CuAsS4 (C2/m)

This crystal was modelled from CuAsO4 (C2/m) by replacing O by S.

Method
We optimised the atoms and lattice with plane-wave r2SCAN+D3(BJ) in VASP, keeping the symmetry. For comparison we relaxed it with rev-vdW-DF2 (VASP).

Computing times, on virtual CPUs of a shared Intel Xeon server
Method | k-points | One run
r2SCAN+D3(BJ) (VASP) | 11×11×11 | not given
r2SCAN+D3(BJ) (GPAW) | 11×11×11 | 21 min on 8 CPUs
rev-vdW-DF2 (VASP) | 11×11×11 | not given
MGGAC (VASP) | 11×11×11 | not given
HSE06+D3(BJ) (VASP) | 6×6×6 | not given
sX-LDA (VASP) | 6×6×6 | not given
PBEsol+DMFT (w2dynamics) | 10×10×6 | not given
One run is the wall time to compute the 6-atom cell from scratch, at fixed geometry with those k-points, plus any analysis of its bands, orbitals and charges, which differs between methods. DMFT's k-points and times are for primitive cells, which can have fewer atoms, and one run covers its bands and all the iterations of its loop.

The cell's proportions changed by 30% as it relaxed. A machine-learned potential finds that this structure, once disturbed, distorts and gains at least 117 meV per atom. The formation energy's elemental references include the S8 molecule. The density of states is a broadened average over interpolated bands, and can be 20% or more from the value at the Fermi level itself.

Structure
Monoclinic, C2/m (No. 12), with a = 10.672 Å, b = 3.414 Å, c = 6.211 Å, β = 104.7°
S 4i (0.1514, 0, 0.459), 4i (0.3926, 0, 0.098)
Cu 2a (0, 0, 0)
As 2d (0, 1/2, 1/2)

Properties
Method | Formation energy (eV/atom) | Volume per atom (Å³) | Density of states at E_F (states/eV per atom)
r2SCAN+D3(BJ) | 0.008 | 18.24 | 0.22
rev-vdW-DF2 | −0.030 | 18.40 | 0.41

It has no band gap in r2SCAN+D3(BJ), and the states at the Fermi level are mainly S p. Local-orbital vdW-DF-cx in the program SIESTA has no result, as its relaxation didn't settle in 14 steps. Dynamical mean-field theory (PBEsol+DMFT in w2dynamics; U = 9.4 eV and J = 0.98 eV on Cu d; a static U of 2 eV on As p and 3 eV on S p) describes the paramagnet at 600 K. Such results depend on U and J, and some true Mott insulators stay metals. The paramagnet is a Fermi liquid. It has a mass enhancement of 1.0 and no large unscreened d moment.